Relaxed structures: HfTiCSi

In HfTiCSi, one C atom in 8 was replaced by B, P or S. All runs used one cell of 32 atoms, in which the atoms and the lattice relaxed.

B substituting for C in HfTiCSi (Pmc21), 1 in 8, relaxed in PBE (VASP):
32
Lattice="0 4.8249 6.621 0 -4.8293 6.6242 6.6651 -4.8271 0.0016" pbc="T T T"
Hf 0 -0.748 1.103
Ti 4.998 -3.06 2.122
Si 5.002 -5.535 3.084
Si 1.663 -0.708 3.083
C 0 -1.825 3.61
C 3.303 -1.82 3.617
Hf 3.339 -4.077 4.424
Hf 0 0.707 4.444
Hf 3.326 0.75 4.423
Ti 5 -6.601 5.45
Ti 1.665 -1.774 5.448
Ti 4.983 -1.776 5.447
Si 1.662 -4.123 6.389
Si 4.995 -4.122 6.408
Si 1.67 0.705 6.406
Si 5.003 0.704 6.387
C 0 -3.002 6.913
C 3.338 -3.003 6.923
C 0 1.815 6.935
C 3.327 1.824 6.921
Hf 3.325 -5.575 7.727
Hf 0 -0.743 7.741
Hf 3.34 -0.748 7.726
Ti 1.667 -3.062 8.745
Ti 4.994 -3.05 8.75
Ti 1.671 1.777 8.748
Si 4.98 -5.533 9.71
Si 1.685 -0.706 9.709
B 0 -1.829 10.208
C 3.362 -1.823 10.24
Hf 0 0.745 11.03
Ti 1.682 -1.778 12.069

P substituting for C in HfTiCSi (Pmc21), 1 in 8, relaxed in PBE (VASP):
32
Lattice="0 4.8107 6.6349 0 -4.8371 6.654 6.7746 -4.8239 0.0096" pbc="T T T"
Hf 0 -0.75 1.112
Ti 5.046 -3.065 2.099
Si 5.067 -5.526 3.086
Si 1.707 -0.702 3.077
C 0 -1.829 3.638
C 3.319 -1.831 3.663
Hf 3.411 -4.071 4.482
Hf 0 0.569 4.512
Hf 3.364 0.753 4.472
Ti 5.093 -6.602 5.47
Ti 1.682 -1.778 5.461
Ti 5.007 -1.769 5.467
Si 1.665 -4.131 6.392
Si 1.69 0.705 6.446
Si 5.11 0.693 6.382
Si 5.084 -4.119 6.456
C 0 -3.018 6.945
C 3.376 1.801 6.948
C 3.398 -3.023 6.958
C 0 1.763 7.036
Hf 3.355 -5.572 7.711
Hf 3.42 -0.748 7.702
Hf 0 -0.745 7.784
Ti 1.728 -3.078 8.743
Ti 5.073 -3.058 8.795
Ti 1.702 1.766 8.786
Si 4.943 -5.463 9.692
Si 1.832 -0.639 9.683
P 0 -1.926 10.291
C 3.456 -1.844 10.308
Hf 0 0.713 11.028
Ti 1.767 -1.782 12.112

S substituting for C in HfTiCSi (Pmc21), 1 in 8, relaxed in PBE (VASP):
32
Lattice="0 4.7835 6.6188 0 -4.827 6.6503 6.8255 -4.8052 0.0158" pbc="T T T"
Hf 0 -0.743 1.113
Ti 5.068 -3.051 2.099
Si 5.104 -5.5 3.082
Si 1.721 -0.694 3.067
C 0 -1.832 3.64
C 3.346 -1.829 3.666
Hf 3.44 -4.063 4.494
Hf 0 0.557 4.507
Hf 3.385 0.742 4.478
Ti 1.689 -1.776 5.438
Ti 5.03 -1.765 5.45
Ti 5.137 -6.582 5.454
Si 1.665 -4.117 6.381
Si 1.695 0.693 6.439
Si 5.16 0.689 6.365
Si 5.131 -4.112 6.455
C 3.398 1.776 6.942
C 0 -3.02 6.979
C 3.427 -3.029 6.958
C 0 1.74 7.025
Hf 3.368 -5.552 7.686
Hf 3.458 -0.746 7.67
Hf 0 -0.755 7.786
Ti 1.757 -3.073 8.733
Ti 5.111 -3.06 8.794
Ti 1.715 1.745 8.778
Si 1.894 -0.638 9.646
Si 4.932 -5.443 9.662
S 0 -1.95 10.331
C 3.479 -1.851 10.3
Hf 0 0.668 10.994
Ti 1.795 -1.787 12.084
